InGa2BNP3 (P1)

InGa2BNP3 was derived from Ga3BNP3 (Cm; itself made from GaP by substitution) by replacing 33.3% of the Ga by In in an ordered pattern.

How was it computed?
Structure relaxed by r2SCAN in the program VASP. Also run on that structure: the hybrid HSE06 (VASP). Relaxed separately: PBEsol (VASP).

Computing times, on virtual CPUs of a shared AMD EPYC server
Method | k-points | One run
r2SCAN (VASP) | 6×6×5 | 6 min on 2 CPUs
PBEsol (VASP) | 6×6×5 | 4.4 min on 1 CPU
TPSS (VASP) | 6×6×5 | 8.1 min on 1 CPU
B3LYP (VASP) | 3×3×3 | 87 s on 16 CPUs
HSE06 (VASP) | 3×3×3 | 91 s on 16 CPUs
One run is the wall time to compute the 8-atom cell from scratch, at fixed geometry with those k-points, plus any analysis of its bands, orbitals and charges, which differs between methods.

The formation energy's elemental references include orthorhombic P.

Where are the atoms?
data_InGa2BNP3
_symmetry_space_group_name_H-M 'P1'
_symmetry_Int_Tables_number 1
_cell_length_a 5.114
_cell_length_b 5.13
_cell_length_c 6.136
_cell_angle_alpha 114.12
_cell_angle_beta 112.97
_cell_angle_gamma 90.62
loop_
_atom_site_label
_atom_site_fract_x
_atom_site_fract_y
_atom_site_fract_z
B1 0.2795 0.2756 0.4696
N1 0.3773 0.349 0.288
P1 0.5584 0.1274 0.7124
P2 0.1514 0.5907 0.7152
P3 0.9093 0.9377 0.2763
In1 0.0295 0.4726 0.0205
Ga1 0.4776 0.033 0.0253
Ga2 0.717 0.7141 0.4926

What does the calculation predict?
Property | r2SCAN | HSE06 | PBEsol
Band gap (eV) | 0.70 | 1.17 | 0.43
Formation energy (eV/atom) | −0.267 | n/a | −0.205
Volume per atom (Å³) | 16.56 | n/a | 16.36
Bulk modulus (GPa) | 110 | n/a | 108

In r2SCAN the gap is indirect. VdW-DF2 in the program VASP disagrees on the volume per atom, giving 18.21 Å³. The machine-learned potential MACE-MPA-0 disagrees on the bulk modulus, giving 77 GPa.

What is known of its stability?
At 0 K, PBEsol finds no imaginary vibration at the zone centre. Its r2SCAN energy of mixing from Ga3BNP3 and In3BNP3 in the Cm structure is +37 meV/atom.